Crystal record: MnPtCo2 (P4/mmm)

MnPtCo2 was built from FePtNi2 (P4/mmm) by replacing Fe by Mn, then replacing Ni by Co.

VASP relaxed the cell in PBEsol, with PBE PAW potentials (Mn_pv, Co, Pt), a 500 eV cutoff, Gaussian smearing of 0.1 eV. That geometry also served for r2SCAN (Quantum ESPRESSO). A copy was also relaxed with the machine-learned potential SevenNet-l3i5.

Computing times, on virtual CPUs of a shared Intel Xeon server
Method | k-points | One run
PBEsol (VASP) | 10×10×10 | not given
r2SCAN (Quantum ESPRESSO) | 10×10×10 | 5.9 min on 12 CPUs
rMS-RPBEl (VASP) | 10×10×10 | not given
RPA@PBEsol (VASP) | n/a | not given
SevenNet-l3i5 | n/a | under 1 s on 1 CPU
PBEsol+DMFT (w2dynamics) | 16×16×16 | not given
One run is the wall time to compute the 4-atom cell from scratch, at fixed geometry with those k-points, plus any analysis of its bands, orbitals and charges, which differs between methods. The RPA's time for a cell covers about twenty starts of its program, on the primitive cell and several k-meshes, which count as one run. DMFT's k-points and times are for primitive cells, which can have fewer atoms, and one run covers its bands and all the iterations of its loop.

The formation energy's elemental references include antiferromagnetic fcc Mn. The anisotropy is the energy with the spins across an axis, as a mean over such directions, less that with them along it. Here that axis is the crystal's main axis of symmetry. It is the spin-orbit part alone, with no dipolar or shape energy, for a perfectly ordered crystal at 0 K, from the magnetic force theorem on a finer k-mesh than the one listed (in the first method, 18×18×18). In tests on 17 metals, PBEsol gave the measured sign for 16, but came within a factor of two for only 10. Bulk MnPtCo2 was computed with parallel spins. At its relaxed geometry under PBEsol, the lower of two antiparallel starts ends within 15 meV per magnetic atom, so the true order is left open.

The crystal is tetragonal, P4/mmm (No. 123), with a = 3.610 Å, c = 3.562 Å. Its sites are Mn 1a (0, 0, 0); Co 2e (0, 1/2, 1/2); Pt 1c (1/2, 1/2, 0).

Method | Formation energy (eV/atom) | Spin moment per atom (μB) | Volume per atom (Å³) | Magnetocrystalline anisotropy (positive for an easy axis), in meV/atom
PBEsol | −0.069 | 0.69 | 11.61 | 0.568
SevenNet-l3i5 | −0.109 | n/a | 12.63 | n/a
r2SCAN | n/a | 1.93 | n/a | n/a

It has no band gap in PBEsol, and the states at the Fermi level are mainly Co d. Dynamical mean-field theory (PBEsol+DMFT in w2dynamics; U = 7.3 eV and J = 0.88 eV on Co d; U = 6 eV and J = 0.76 eV on Mn d) describes the paramagnet at 600 K. Such results depend on U and J. The paramagnet is a bad metal, in which d electrons of Mn scatter too strongly to form quasiparticles, so it has no mass enhancement. It has unscreened d moments of up to 2.9 μB.

At 0 K, SevenNet-l3i5 finds it unstable, with imaginary vibration in a supercell of 32 atoms (down to 72i cm⁻¹). The RPA's numerical error is about 5 meV per atom in a crystal with a clear gap and 15 in one without (40 in a magnetic metal), or at times three times that, so it doesn't resolve smaller differences. Its formation energies count from magnetic elements whose own energies can be 0.1 to 0.2 eV per atom off. In RPA@PBEsol (VASP), at the PBEsol geometry and so with some strain energy, this crystal's formation energy from the elements is −0.053 eV/atom.